Relaxed structures: Ag4CuZn5

Films of Ag4CuZn5 were cut with (110) or (101) faces. Each has the bulk's composition, and bare surfaces. Indices refer to the conventional cell of the ordered crystal (P4/mmm). On the tetragonal axes of the simpler crystal in which Cu and Ag aren't told apart, (110) is of the type {110} and (101) is of the type {501}. The in-plane lattice was held at the bulk's, and all atoms relaxed.

Ag4CuZn5 (P4/mmm), relaxed in PBEsol:
{"group": "P4/mmm", "cell": {"a": 2.971, "c": 16.525}, "sites": [["Ag", "2g", 0, 0, 0.1889], ["Ag", "2g", 0, 0, 0.3966], ["Cu", "1a", 0, 0, 0], ["Zn", "1d", 0.5, 0.5, 0.5], ["Zn", "2h", 0.5, 0.5, 0.0849], ["Zn", "2h", 0.5, 0.5, 0.2928]]}

The (110) surface of Ag4CuZn5 (P4/mmm), 8.3 Å film, relaxed in r2SCAN:
40
Lattice="16.6761 0 0 0 4.2263 0 0 0 19.2034" pbc="T T F"
Zn 1.324 0 6.305
Zn 15.352 0 6.305
Cu 0 2.113 6.419
Ag 3.015 2.113 6.375
Ag 13.661 2.113 6.375
Zn 4.75 0 6.483
Zn 11.926 0 6.483
Zn 8.338 0 6.639
Ag 6.552 2.113 6.558
Ag 10.124 2.113 6.558
Zn 1.343 2.113 8.505
Zn 4.697 2.113 8.502
Zn 11.979 2.113 8.502
Zn 15.333 2.113 8.505
Cu 0 0 8.56
Ag 2.998 0 8.553
Ag 6.478 0 8.627
Ag 10.198 0 8.627
Ag 13.679 0 8.553
Zn 8.338 2.113 8.58
Zn 8.338 0 10.624
Cu 0 2.113 10.643
Ag 6.478 2.113 10.576
Ag 10.198 2.113 10.576
Zn 1.343 0 10.699
Zn 4.697 0 10.702
Zn 11.979 0 10.702
Zn 15.333 0 10.699
Ag 2.998 2.113 10.65
Ag 13.679 2.113 10.65
Ag 6.552 0 12.646
Ag 10.124 0 12.646
Zn 8.338 2.113 12.564
Zn 4.75 2.113 12.72
Zn 11.926 2.113 12.72
Cu 0 0 12.784
Ag 3.015 0 12.829
Ag 13.661 0 12.829
Zn 1.324 2.113 12.899
Zn 15.352 2.113 12.899

The (110) surface of Ag4CuZn5 (P4/mmm), 8.3 Å film, relaxed in PBEsol:
40
Lattice="16.525 0 0 0 4.2017 0 0 0 19.2034" pbc="T T F"
Zn 1.328 0 6.312
Zn 15.197 0 6.312
Cu 0 2.101 6.436
Ag 3.004 2.101 6.411
Ag 13.521 2.101 6.411
Zn 4.722 0 6.487
Zn 11.803 0 6.487
Zn 8.263 0 6.624
Ag 6.496 2.101 6.576
Ag 10.029 2.101 6.576
Zn 1.342 2.101 8.517
Zn 4.67 2.101 8.516
Zn 11.855 2.101 8.516
Zn 15.183 2.101 8.517
Cu 0 0 8.551
Ag 2.982 0 8.557
Ag 6.433 0 8.629
Ag 10.092 0 8.629
Ag 13.543 0 8.557
Zn 8.263 2.101 8.578
Zn 8.263 0 10.625
Ag 2.982 2.101 10.647
Ag 6.433 2.101 10.574
Ag 10.092 2.101 10.574
Ag 13.543 2.101 10.647
Zn 1.342 0 10.686
Zn 4.67 0 10.688
Zn 11.855 0 10.688
Zn 15.183 0 10.686
Cu 0 2.101 10.653
Ag 6.496 0 12.628
Ag 10.029 0 12.628
Zn 8.263 2.101 12.58
Zn 4.722 2.101 12.717
Zn 11.803 2.101 12.717
Cu 0 0 12.768
Ag 3.004 0 12.793
Ag 13.521 0 12.793
Zn 1.328 2.101 12.891
Zn 15.197 2.101 12.891

The (101) surface of Ag4CuZn5 (P4/mmm), 11.5 Å film, relaxed in r2SCAN:
40
Lattice="16.9413 0 0 0 2.9884 0 0 0 24.0494" pbc="T T F"
Zn 16.836 1.494 5.937
Ag 10.341 0 6.685
Ag 13.347 0 6.956
Ag 1.73 0 7.252
Zn 3.877 1.494 7.396
Cu 15.938 0 7.643
Zn 8.307 1.494 7.561
Ag 6.097 0 8.148
Zn 11.676 1.494 8.426
Zn 14.473 1.494 8.973
Zn 0.331 1.494 9.197
Ag 9.741 0 9.655
Zn 4.605 1.494 9.893
Zn 7.484 1.494 10.122
Ag 2.323 0 10.357
Ag 12.737 0 10.432
Cu 15.657 0 10.678
Zn 10.921 1.494 11.711
Ag 5.878 0 11.78
Zn 0.38 1.494 11.87
Zn 14.154 1.494 12.179
Ag 8.656 0 12.27
Zn 3.613 1.494 12.339
Cu 15.819 0 13.371
Ag 1.797 0 13.618
Ag 12.211 0 13.693
Zn 7.05 1.494 13.927
Zn 9.929 1.494 14.156
Ag 4.793 0 14.395
Zn 14.203 1.494 14.853
Zn 0.061 1.494 15.076
Zn 2.858 1.494 15.623
Ag 8.437 0 15.902
Cu 15.537 0 16.406
Zn 6.227 1.494 16.489
Zn 10.657 1.494 16.653
Ag 12.804 0 16.797
Ag 1.187 0 17.094
Ag 4.193 0 17.364
Zn 14.64 1.494 18.112

The (101) surface of Ag4CuZn5 (P4/mmm), 11.5 Å film, relaxed in PBEsol:
40
Lattice="16.7894 0 0 0 2.9711 0 0 0 24.0494" pbc="T T F"
Zn 16.736 1.486 5.964
Ag 10.265 0 6.719
Ag 13.223 0 6.988
Ag 1.724 0 7.311
Zn 3.857 1.486 7.441
Cu 15.793 0 7.648
Zn 8.253 1.486 7.603
Ag 6.062 0 8.183
Zn 11.572 1.486 8.454
Zn 14.34 1.486 8.984
Zn 0.327 1.486 9.212
Ag 9.66 0 9.668
Zn 4.578 1.486 9.913
Zn 7.424 1.486 10.149
Ag 2.316 0 10.346
Ag 12.626 0 10.44
Cu 15.504 0 10.696
Zn 10.827 1.486 11.715
Ag 5.822 0 11.791
Zn 0.405 1.486 11.853
Zn 13.999 1.486 12.197
Ag 8.581 0 12.258
Zn 3.577 1.486 12.334
Cu 15.689 0 13.353
Ag 1.778 0 13.609
Ag 12.088 0 13.703
Zn 6.98 1.486 13.901
Zn 9.826 1.486 14.137
Ag 4.743 0 14.381
Zn 14.077 1.486 14.837
Zn 0.064 1.486 15.066
Zn 2.832 1.486 15.596
Ag 8.342 0 15.867
Cu 15.4 0 16.402
Zn 6.151 1.486 16.446
Zn 10.546 1.486 16.609
Ag 12.68 0 16.738
Ag 1.181 0 17.061
Ag 4.138 0 17.33
Zn 14.457 1.486 18.085
